Relaxed structures: SnGe4Te5

In SnGe4Te5, one Te atom in 15 (site 5 of 5) was replaced by P, Sb or Bi. All runs used one cell of 30 atoms, in which the atoms and the lattice relaxed.

P substituting for Te (site 5 of 5) in SnGe4Te5 (Cm), 1 in 15, relaxed in PBEsol (VASP):
30
Lattice="-3.7082 -6.2398 0.0606 -3.7082 6.2398 0.0606 1.9854 0 -17.1388" pbc="T T T"
Ge -1.698 -1.961 -16.914
Ge 1.707 0 -16.853
Ge -1.698 1.961 -16.914
P -0.285 0 -15.353
Te -3.962 -2.091 -15.265
Te -3.962 2.091 -15.265
Ge -3.02 -4.412 -13.884
Ge -3.02 4.412 -13.884
Ge -2.791 0 -13.751
Te -1.384 -2.077 -12.042
Te -5.044 0 -11.983
Te -1.384 2.077 -12.042
Ge -0.281 0 -10.467
Ge -3.964 -2.088 -10.395
Ge -3.964 2.088 -10.395
Te -2.485 -4.157 -8.656
Te -2.502 0 -8.67
Te -2.485 4.157 -8.656
Sn -1.329 -2.077 -6.808
Sn -1.329 2.077 -6.808
Sn -5.047 0 -6.737
Te -3.624 -2.073 -4.795
Te 0.086 0 -4.847
Te -3.624 2.073 -4.795
Ge -2.546 -4.148 -3.154
Ge -2.546 4.148 -3.154
Ge -2.53 0 -3.147
Te -4.798 0 -1.453
Te -4.77 -4.114 -1.399
Te -4.77 4.114 -1.399

Sb substituting for Te (site 5 of 5) in SnGe4Te5 (Cm), 1 in 15, relaxed in PBEsol (VASP):
30
Lattice="-3.7248 -6.2838 0.065 -3.7248 6.2838 0.065 2.0127 0 -17.2334" pbc="T T T"
Ge -1.73 -2.019 -17.059
Ge 1.896 0 -17.138
Ge -1.73 2.019 -17.059
Sb -0.286 0 -15.429
Te -3.956 -2.087 -15.349
Te -3.956 2.087 -15.349
Ge -2.947 -4.243 -13.797
Ge -2.848 0 -13.788
Ge -2.947 4.243 -13.797
Te -1.364 -2.094 -12.042
Te -5.093 0 -11.991
Te -1.364 2.094 -12.042
Ge -0.253 0 -10.477
Ge -3.998 -2.086 -10.396
Ge -3.998 2.086 -10.396
Te -2.501 -4.184 -8.686
Te -2.494 0 -8.685
Te -2.501 4.184 -8.686
Sn -1.346 -2.096 -6.833
Sn -5.069 0 -6.791
Sn -1.346 2.096 -6.833
Te 0.088 0 -4.915
Te -3.637 -2.088 -4.839
Te -3.637 2.088 -4.839
Ge -2.575 -4.179 -3.227
Ge -2.531 0 -3.181
Ge -2.575 4.179 -3.227
Te -1.078 -2.102 -1.548
Te -4.8 0 -1.487
Te -1.078 2.102 -1.548

Bi substituting for Te (site 5 of 5) in SnGe4Te5 (Cm), 1 in 15, relaxed in PBEsol (VASP):
30
Lattice="-3.7603 -6.292 0.056 -3.7603 6.292 0.056 1.9886 0 -17.1966" pbc="T T T"
Ge -1.825 -2.055 -17.06
Ge 1.905 0 -17.149
Ge -1.825 2.055 -17.06
Bi -0.317 0 -15.399
Te -4.027 -2.087 -15.327
Te -4.027 2.087 -15.327
Ge -3 -4.196 -13.738
Ge -2.972 0 -13.746
Ge -3 4.196 -13.738
Te -1.396 -2.103 -12.003
Te -5.178 0 -11.958
Te -1.396 2.103 -12.003
Ge -4.075 -2.084 -10.376
Ge -0.295 0 -10.445
Ge -4.075 2.084 -10.376
Te -2.536 -4.194 -8.667
Te -2.527 0 -8.656
Te -2.536 4.194 -8.667
Sn -1.377 -2.103 -6.829
Sn -5.135 0 -6.789
Sn -1.377 2.103 -6.829
Te 0.088 0 -4.918
Te -3.666 -2.092 -4.845
Te -3.666 2.092 -4.845
Ge -2.616 -4.191 -3.242
Ge -2.577 0 -3.196
Ge -2.616 4.191 -3.242
Te -1.082 -2.096 -1.574
Te -1.082 2.096 -1.574
Te -4.838 0 -1.507
